Hg3S2Se (I-4m2)

This crystal was derived from Zn3S2Se (I-4m2; itself made from ZnS by substitution) by replacing Zn by Cd, then replacing Cd by Hg.

How was it computed?
We optimised the atoms and lattice with plane-wave PBEsol in VASP, keeping the symmetry. For comparison we relaxed it with the machine-learned potential PET-MAD-S 1.6.

Computing times, on virtual CPUs of a shared server
Method | k-points | One run
PBEsol (VASP) | 6×6×6 | not given
r2SCAN+D3(BJ) (GPAW) | 6×6×6 | 8.3 min on 4 CPUs
PET-MAD-S 1.6 | n/a | under 1 s on 1 CPU
One run is the wall time to compute the 6-atom cell from scratch, at fixed geometry with those k-points, plus any analysis of its bands, orbitals and charges, which differs between methods.

The formation energy's elemental references include the S8 molecule.

Where are the atoms?
data_Hg3S2Se
_symmetry_space_group_name_H-M 'I-4m2'
_symmetry_Int_Tables_number 119
_cell_length_a 4.228
_cell_length_b 4.228
_cell_length_c 17.893
_cell_angle_alpha 90
_cell_angle_beta 90
_cell_angle_gamma 90
loop_
_atom_site_label
_atom_site_fract_x
_atom_site_fract_y
_atom_site_fract_z
S1 0 0.5 0.0805
Hg1 0 0 0.339
Hg2 0 0 0
Se1 0.5 0 0.25

What does the calculation predict?
Property | Method and value
Formation energy (eV/atom) | PBEsol gives −0.179, PET-MAD-S 1.6 gives −0.233
Volume per atom (Å³) | PBEsol gives 26.65, PET-MAD-S 1.6 gives 27.33
Bulk modulus (GPa) | PBEsol gives 57, PET-MAD-S 1.6 gives 51
Highest TO phonon at Γ (cm⁻¹) | PBEsol gives 257, PET-MAD-S 1.6 gives 239

It has no band gap in PBEsol. The force field Stillinger-Weber disagrees on the highest TO phonon at Γ, giving 343 cm⁻¹.

What is known of its stability?
At 0 K, PBEsol finds no imaginary vibration at the zone centre.